Relaxed structures: In4Al3P2As5

One point defect at a time was put into In4Al3P2As5: As-on-Al antisite (next to 4 As); P vacancy (next to 3 Al and 1 In); P-on-As antisite (site 4 of 5). The perfect cell has 28 atoms. Its lattice was held, and the atoms relaxed.

In4Al3P2As5 (P1), relaxed in r2SCAN:
28
Lattice="6.8652 2.0663 0.0036 0 8.2654 0 -1.2417 -4.1327 12.3847" pbc="T T T"
P 6.738 2.066 0.206
P 6.738 6.199 0.206
Al 6.179 4.133 1.338
Al 6.179 8.265 1.338
P 3.83 4.133 1.839
P 3.83 8.265 1.839
Al 3.205 2.066 2.962
Al 3.205 6.199 2.962
As 0.767 2.066 3.333
As 0.767 6.199 3.333
In 0.083 0 4.792
In 0.083 4.133 4.792
As 4.341 2.067 5.127
As 4.341 6.199 5.127
In 3.742 0 6.603
In 3.742 4.133 6.603
As 1.184 0 7.191
As 1.184 4.133 7.191
Al 0.623 -2.066 8.43
Al 0.623 2.066 8.43
As 5.094 0 8.855
As 5.094 4.133 8.855
In 4.387 2.066 10.285
In 4.387 6.199 10.285
As 1.777 -2.067 10.592
As 1.777 2.066 10.592
In 1.157 0 12.071
In 1.157 4.132 12.071

In4Al3P2As5 (P1), relaxed in PBEsol:
28
Lattice="6.8465 2.0628 0.0061 0 8.2511 0 -1.2338 -4.1255 12.3367" pbc="T T T"
P 6.722 2.063 0.208
P 6.722 6.188 0.208
Al 6.159 4.125 1.331
Al 6.159 8.251 1.331
P 3.817 4.126 1.831
P 3.817 8.251 1.831
Al 3.199 2.063 2.946
Al 3.199 6.188 2.946
As 0.764 2.063 3.319
As 0.764 6.188 3.319
In 0.085 0 4.77
In 0.085 4.125 4.77
As 4.335 2.063 5.111
As 4.335 6.189 5.111
In 3.736 0 6.578
In 3.736 4.126 6.578
As 1.185 0 7.16
As 1.185 4.126 7.16
Al 0.626 -2.063 8.398
Al 0.626 2.063 8.398
As 5.078 0 8.826
As 5.078 4.125 8.826
In 4.38 2.062 10.251
In 4.38 6.188 10.251
As 1.778 -2.063 10.559
As 1.778 2.062 10.559
In 1.156 -0.001 12.029
In 1.156 4.125 12.029

In4Al3P2As5 (P1), relaxed in r2SCAN+D3(BJ):
28
Lattice="6.8339 2.0569 0.0042 0 8.2276 0 -1.2349 -4.1138 12.3267" pbc="T T T"
P 6.706 2.057 0.208
P 6.706 6.171 0.208
Al 6.15 4.114 1.333
Al 6.15 8.228 1.333
P 3.814 4.114 1.831
P 3.814 8.228 1.831
Al 3.192 2.057 2.946
Al 3.192 6.171 2.946
As 0.765 2.057 3.315
As 0.765 6.171 3.315
In 0.084 0 4.769
In 0.084 4.114 4.769
As 4.322 2.057 5.102
As 4.322 6.171 5.102
In 3.726 0 6.573
In 3.726 4.114 6.573
As 1.179 0 7.158
As 1.179 4.114 7.158
Al 0.622 -2.057 8.39
Al 0.622 2.057 8.39
As 5.072 0 8.814
As 5.072 4.114 8.814
In 4.366 2.057 10.239
In 4.366 6.17 10.239
As 1.768 -2.057 10.543
As 1.768 2.057 10.543
In 1.152 0 12.017
In 1.152 4.113 12.017

A neutral As-on-Al antisite (next to 4 As) in In4Al3P2As5 (P1), 28-atom cell, relaxed in r2SCAN:
28
Lattice="6.8652 2.0663 0.0036 0 8.2654 0 -1.2417 -4.1327 12.3847" pbc="T T T"
P 6.73 2.052 0.219
P 6.731 6.211 0.2
Al 6.179 4.14 1.305
Al 6.175 8.258 1.354
P 3.853 4.151 1.863
P 3.845 8.247 1.887
Al 3.226 2.074 2.949
Al 3.214 6.192 2.997
As 0.789 2.085 3.253
As 0.774 6.193 3.334
In 0.098 0.043 4.717
In 0.061 4.104 4.742
As 4.376 2.084 5.1
As 4.337 6.19 5.156
In 3.76 0.03 6.57
In 3.733 4.111 6.6
As 1.2 0.149 7.085
As 1.174 4.014 7.109
As 0.653 -2.057 8.428
Al 0.601 2.068 8.437
As 5.073 4.126 8.85
As 5.034 -0.012 8.876
In 4.371 2.083 10.297
In 4.377 6.164 10.311
As 1.761 2.061 10.597
As 1.785 -2.084 10.746
In 1.153 0.026 12.123
In 1.151 4.086 12.144

A neutral As-on-Al antisite (next to 4 As) in In4Al3P2As5 (P1), 28-atom cell, relaxed in PBEsol:
28
Lattice="6.8465 2.0628 0.0061 0 8.2511 0 -1.2338 -4.1255 12.3367" pbc="T T T"
P 6.714 2.05 0.219
P 6.716 6.201 0.203
Al 6.159 4.132 1.296
Al 6.156 8.245 1.345
P 3.84 4.143 1.855
P 3.831 8.234 1.876
Al 3.219 2.07 2.933
Al 3.207 6.182 2.981
As 0.786 2.078 3.242
As 0.772 6.181 3.32
In 0.099 0.039 4.7
In 0.064 4.095 4.719
As 4.366 2.079 5.086
As 4.33 6.179 5.139
In 3.754 0.028 6.548
In 3.724 4.104 6.576
As 1.2 0.131 7.066
As 1.171 4.016 7.082
As 0.654 -2.055 8.395
Al 0.606 2.063 8.41
As 5.022 -0.009 8.845
As 5.058 4.12 8.819
In 4.368 2.081 10.264
In 4.372 6.156 10.274
As 1.766 2.059 10.567
As 1.784 -2.075 10.697
In 1.152 0.026 12.08
In 1.15 4.085 12.097

A neutral As-on-Al antisite (next to 4 As) in In4Al3P2As5 (P1), 28-atom cell, relaxed in r2SCAN+D3(BJ):
28
Lattice="6.8339 2.0569 0.0042 0 8.2276 0 -1.2349 -4.1138 12.3267" pbc="T T T"
P 6.699 2.042 0.219
P 6.698 6.184 0.199
Al 6.151 4.121 1.296
Al 6.146 8.22 1.348
P 3.837 4.132 1.855
P 3.828 8.208 1.881
Al 3.213 2.065 2.934
Al 3.199 6.163 2.983
As 0.788 2.078 3.233
As 0.772 6.164 3.317
In 0.101 0.046 4.692
In 0.059 4.085 4.719
As 4.359 2.075 5.075
As 4.315 6.162 5.133
In 3.747 0.032 6.542
In 3.713 4.091 6.57
As 1.197 0.154 7.049
As 1.164 3.997 7.077
As 0.658 -2.045 8.386
Al 0.596 2.059 8.4
As 5.02 -0.015 8.834
As 5.048 4.107 8.809
In 4.353 2.07 10.248
In 4.355 6.135 10.264
As 1.753 2.049 10.548
As 1.775 -2.077 10.699
In 1.147 0.025 12.07
In 1.147 4.062 12.092

A neutral P vacancy (next to 3 Al and 1 In) in In4Al3P2As5 (P1), 28-atom cell, spin-polarized, relaxed in r2SCAN:
27
Lattice="6.8652 2.0663 0.0036 0 8.2654 0 -1.2417 -4.1327 12.3847" pbc="T T T"
P 6.751 6.174 0.133
P 6.815 2.091 0.184
In 2.692 8.293 0.512
Al 6.642 8.267 1.214
Al 6.155 4.12 1.338
P 3.795 4.135 1.713
Al 3.107 2.115 2.764
Al 3.126 6.158 2.762
As 0.714 2.072 3.345
As 0.746 6.18 3.417
In -0.01 4.099 4.836
In 0.043 0.023 4.853
As 4.275 2.016 4.969
As 4.24 6.247 4.978
In 3.704 4.126 6.471
In 3.712 0.004 6.576
As 1.168 4.131 7.189
As 1.175 0 7.276
Al 0.645 -2.107 8.529
Al 0.628 2.105 8.519
As 5.079 0.003 8.844
As 5.069 4.132 8.766
In 4.283 2.093 10.228
In 4.368 6.176 10.257
As 1.777 -2.274 10.735
As 1.715 2.281 10.741
In 1.217 -0.008 11.88

A neutral P vacancy (next to 3 Al and 1 In) in In4Al3P2As5 (P1), 28-atom cell, spin-polarized, relaxed in PBEsol:
27
Lattice="6.8465 2.0628 0.0061 0 8.2511 0 -1.2338 -4.1255 12.3367" pbc="T T T"
P 6.732 6.169 0.133
P 6.813 2.096 0.177
In 2.682 8.266 0.535
Al 6.587 8.262 1.222
Al 6.138 4.117 1.33
P 3.782 4.127 1.702
Al 3.125 2.082 2.728
Al 3.117 6.168 2.719
As 0.73 2.06 3.329
As 0.746 6.167 3.416
In 0.05 0.023 4.842
In -0.011 4.08 4.813
As 4.271 2.008 4.947
As 4.225 6.24 4.944
In 3.692 4.119 6.43
In 3.713 0.002 6.551
As 1.165 4.124 7.157
As 1.184 0.001 7.257
Al 0.653 -2.104 8.507
Al 0.63 2.104 8.493
As 5.048 4.125 8.725
As 5.064 0.008 8.819
In 4.267 2.095 10.196
In 4.361 6.164 10.221
As 1.777 -2.289 10.721
As 1.706 2.3 10.722
In 1.212 -0.004 11.834

A neutral P vacancy (next to 3 Al and 1 In) in In4Al3P2As5 (P1), 28-atom cell, spin-polarized, relaxed in r2SCAN+D3(BJ):
27
Lattice="6.8339 2.0569 0.0042 0 8.2276 0 -1.2349 -4.1138 12.3267" pbc="T T T"
P 6.712 6.149 0.135
P 6.791 2.082 0.184
In 2.689 8.25 0.52
Al 6.585 8.232 1.216
Al 6.126 4.101 1.33
P 3.777 4.115 1.705
Al 3.101 2.094 2.743
Al 3.116 6.142 2.735
As 0.717 2.06 3.327
As 0.745 6.154 3.4
In 0.048 0.023 4.836
In -0.006 4.079 4.812
As 4.259 2.004 4.941
As 4.223 6.223 4.946
In 3.688 4.109 6.431
In 3.7 0.004 6.546
As 1.174 0 7.249
As 1.164 4.112 7.155
Al 0.646 -2.1 8.493
Al 0.626 2.097 8.481
As 5.043 4.113 8.719
As 5.057 0.004 8.805
In 4.259 2.085 10.181
In 4.349 6.147 10.212
As 1.768 -2.271 10.694
As 1.701 2.277 10.696
In 1.206 -0.008 11.825

A neutral P-on-As antisite (site 4 of 5) in In4Al3P2As5 (P1), 28-atom cell, relaxed in r2SCAN:
28
Lattice="6.8652 2.0663 0.0036 0 8.2654 0 -1.2417 -4.1327 12.3847" pbc="T T T"
P 6.744 2.069 0.201
P 6.746 6.197 0.218
Al 6.181 8.271 1.344
Al 6.183 4.127 1.351
P 3.83 4.131 1.846
P 3.826 8.267 1.826
Al 3.204 2.063 2.969
Al 3.2 6.202 2.963
As 0.762 6.211 3.349
As 0.762 2.055 3.36
In 0.075 4.138 4.799
In 0.093 -0.005 4.851
As 4.339 2.055 5.141
As 4.327 6.211 5.135
In 3.685 0.001 6.62
In 3.733 4.132 6.6
P 1.184 0 7.192
As 1.178 4.133 7.197
Al 0.632 -2.017 8.393
Al 0.637 2.017 8.398
As 5.098 0.012 8.84
As 5.107 4.121 8.845
In 4.391 2.065 10.292
In 4.407 6.2 10.269
As 1.788 -2.056 10.563
As 1.778 2.056 10.574
In 1.161 4.137 12.043
In 1.167 -0.005 12.069

A neutral P-on-As antisite (site 4 of 5) in In4Al3P2As5 (P1), 28-atom cell, relaxed in PBEsol:
28
Lattice="6.8465 2.0628 0.0061 0 8.2511 0 -1.2338 -4.1255 12.3367" pbc="T T T"
P 6.728 2.065 0.202
P 6.731 6.186 0.221
Al 6.164 4.12 1.344
Al 6.161 8.257 1.336
P 3.817 4.124 1.838
P 3.812 8.253 1.816
Al 3.193 6.192 2.947
Al 3.198 2.059 2.954
As 0.759 2.051 3.349
As 0.759 6.201 3.337
In 0.096 -0.006 4.833
In 0.078 4.131 4.779
As 4.333 2.051 5.126
As 4.32 6.201 5.12
In 3.677 0.001 6.596
In 3.725 4.125 6.575
P 1.186 0 7.159
As 1.177 4.126 7.168
Al 0.635 -2.01 8.359
Al 0.64 2.01 8.364
As 5.083 0.012 8.811
As 5.092 4.113 8.815
In 4.401 6.189 10.234
In 4.383 2.062 10.26
As 1.789 -2.052 10.528
As 1.778 2.052 10.541
In 1.166 -0.006 12.026
In 1.16 4.13 11.998

A neutral P-on-As antisite (site 4 of 5) in In4Al3P2As5 (P1), 28-atom cell, relaxed in r2SCAN+D3(BJ):
28
Lattice="6.8339 2.0569 0.0042 0 8.2276 0 -1.2349 -4.1138 12.3267" pbc="T T T"
P 6.712 2.059 0.202
P 6.714 6.169 0.22
Al 6.155 4.108 1.345
Al 6.152 8.233 1.338
P 3.813 4.112 1.838
P 3.808 8.229 1.818
Al 3.187 6.174 2.947
Al 3.191 2.053 2.953
As 0.76 2.045 3.343
As 0.76 6.183 3.331
In 0.094 -0.005 4.828
In 0.076 4.119 4.777
As 4.32 2.045 5.116
As 4.308 6.183 5.11
In 3.669 0.001 6.59
In 3.717 4.113 6.57
P 1.179 0 7.158
As 1.173 4.114 7.164
Al 0.63 -2.008 8.352
Al 0.635 2.008 8.358
As 5.076 0.012 8.799
As 5.084 4.102 8.804
In 4.37 2.056 10.247
In 4.387 6.171 10.223
As 1.779 -2.047 10.513
As 1.769 2.047 10.525
In 1.162 -0.005 12.015
In 1.156 4.118 11.988
